Relaxed structures: Pb2TeBr2

In Pb2TeBr2, a fraction x of the Br atoms was replaced by Cl. Every composition used one cell of 10 atoms with 4 of these sites, and the atoms and the lattice relaxed.

Pb2TeBr2 (C2/m), relaxed in LDA (CP2K):
{"group": "C2/m", "cell": {"a": 7.61, "b": 4.396, "c": 9.955, "beta": 104.76}, "sites": [["Br", "4i", 0.2122, 0, 0.6367], ["Pb", "4i", 0.1008, 0.5, 0.8031], ["Te", "2a", 0, 0, 0]]}

Pb4Te2Br3Cl (Cm), relaxed in rVV10 (our DFT code):
{"group": "Cm", "cell": {"a": 19.56, "b": 4.564, "c": 7.9, "beta": 97.75}, "sites": [["Br", "2a", 0.1835, 0, 0.3907], ["Br", "2a", 0.1846, 0.5, 0.8987], ["Br", "2a", 0.3153, 0.5, 0.6043], ["Cl", "2a", 0.3246, 0, 0.109], ["Pb", "2a", 0.0999, 0.5, 0.1999], ["Pb", "2a", 0.101, 0, 0.7], ["Pb", "2a", 0.3966, 0.5, 0.2958], ["Pb", "2a", 0.3971, 0, 0.8025], ["Te", "2a", 0.4982, 0, 0.5009], ["Te", "2a", 0.4992, 0.5, 0.9982]]}

Pb4Te2Br3Cl (Cm), relaxed in LDA (CP2K):
{"group": "Cm", "cell": {"a": 19.149, "b": 4.387, "c": 7.595, "beta": 97.6}, "sites": [["Br", "2a", 0.1833, 0, 0.3917], ["Br", "2a", 0.1839, 0.5, 0.8973], ["Br", "2a", 0.3158, 0.5, 0.6051], ["Cl", "2a", 0.3247, 0, 0.1084], ["Pb", "2a", 0.0986, 0.5, 0.1996], ["Pb", "2a", 0.0992, 0, 0.6993], ["Pb", "2a", 0.3981, 0.5, 0.2964], ["Pb", "2a", 0.3989, 0, 0.8031], ["Te", "2a", 0.4981, 0, 0.5002], ["Te", "2a", 0.4994, 0.5, 0.9989]]}

Pb2TeBrCl (C2/m), relaxed in rVV10 (our DFT code):
{"group": "C2/m", "cell": {"a": 19.227, "b": 4.561, "c": 7.882, "beta": 98.4}, "sites": [["Br", "4i", 0.0619, 0.5, 0.3455], ["Cl", "4i", 0.0731, 0, 0.8585], ["Pb", "4i", 0.1457, 0, 0.5494], ["Pb", "4i", 0.1464, 0.5, 0.0437], ["Te", "4i", 0.2491, 0, 0.2528]]}

Pb2TeBrCl (C2/m), relaxed in LDA (CP2K):
{"group": "C2/m", "cell": {"a": 18.862, "b": 4.383, "c": 7.576, "beta": 98.39}, "sites": [["Br", "4i", 0.0627, 0.5, 0.3467], ["Cl", "4i", 0.0731, 0, 0.8553], ["Pb", "4i", 0.1476, 0.5, 0.0434], ["Pb", "4i", 0.1479, 0, 0.5494], ["Te", "4i", 0.2488, 0, 0.2512]]}

Pb4Te2BrCl3 (Cm), relaxed in rVV10 (our DFT code):
{"group": "Cm", "cell": {"a": 18.8, "b": 4.552, "c": 7.88, "beta": 98.03}, "sites": [["Br", "2a", 0.1904, 0, 0.3981], ["Cl", "2a", 0.1805, 0.5, 0.8921], ["Cl", "2a", 0.3182, 0, 0.1016], ["Cl", "2a", 0.3198, 0.5, 0.6111], ["Pb", "2a", 0.1048, 0.5, 0.1982], ["Pb", "2a", 0.1051, 0, 0.7047], ["Pb", "2a", 0.3914, 0.5, 0.2972], ["Pb", "2a", 0.3927, 0, 0.7979], ["Te", "2a", 0.4982, 0.5, 0.0015], ["Te", "2a", 0.499, 0, 0.4976]]}

Pb4Te2BrCl3 (Cm), relaxed in LDA (CP2K):
{"group": "Cm", "cell": {"a": 18.438, "b": 4.374, "c": 7.57, "beta": 97.87}, "sites": [["Br", "2a", 0.1899, 0, 0.3972], ["Cl", "2a", 0.1804, 0.5, 0.8928], ["Cl", "2a", 0.3185, 0, 0.1027], ["Cl", "2a", 0.3195, 0.5, 0.61], ["Pb", "2a", 0.103, 0.5, 0.1976], ["Pb", "2a", 0.1036, 0, 0.704], ["Pb", "2a", 0.3936, 0.5, 0.2982], ["Pb", "2a", 0.3942, 0, 0.7983], ["Te", "2a", 0.4981, 0.5, 0.0007], ["Te", "2a", 0.4992, 0, 0.4985]]}

Pb2TeCl2 (C2/m), relaxed in r2SCAN+rVV10 (our DFT code):
{"group": "C2/m", "cell": {"a": 7.761, "b": 4.484, "c": 9.498, "beta": 105.79}, "sites": [["Cl", "4i", 0.2128, 0, 0.6382], ["Pb", "4i", 0.0954, 0.5, 0.7865], ["Te", "2a", 0, 0, 0]]}

Pb2TeCl2 (C2/m), relaxed in rVV10 (our DFT code):
{"group": "C2/m", "cell": {"a": 7.869, "b": 4.547, "c": 9.462, "beta": 106.07}, "sites": [["Cl", "4i", 0.2106, 0, 0.6315], ["Pb", "4i", 0.0938, 0.5, 0.7817], ["Te", "2a", 0, 0, 0]]}

Pb2TeCl2 (C2/m), relaxed in LDA (CP2K):
{"group": "C2/m", "cell": {"a": 7.56, "b": 4.369, "c": 9.264, "beta": 105.76}, "sites": [["Cl", "4i", 0.2105, 0, 0.6311], ["Pb", "4i", 0.0948, 0.5, 0.785], ["Te", "2a", 0, 0, 0]]}
